Relaxed structures: Ca2MgPdZn

In Ca2MgPdZn, every Zn atom was replaced by Cu, Cd or Hg. Each began in the structure of Ca2MgPdZn, and the atoms and the lattice relaxed within its symmetry.

Ca2MgPdCu (Imm2), relaxed in PBEsol (VASP):
{"group": "Imm2", "cell": {"a": 4.387, "b": 8.889, "c": 5.661}, "sites": [["Ca", "4d", 0, 0.201, 0.5023], ["Cu", "2b", 0, 0.5, 0.7704], ["Mg", "2a", 0, 0, 0.9979], ["Pd", "2b", 0, 0.5, 0.227]]}

Ca2MgPdCd (Imm2), held on the lattice of Ca2MgPdZn, relaxed in PBEsol (VASP):
{"group": "Imm2", "cell": {"a": 4.354, "b": 8.884, "c": 6.013}, "sites": [["Ca", "4d", 0, 0.2025, 0.5049], ["Cd", "2b", 0, 0.5, 0.7777], ["Mg", "2a", 0, 0, 0.9789], ["Pd", "2b", 0, 0.5, 0.2336]]}
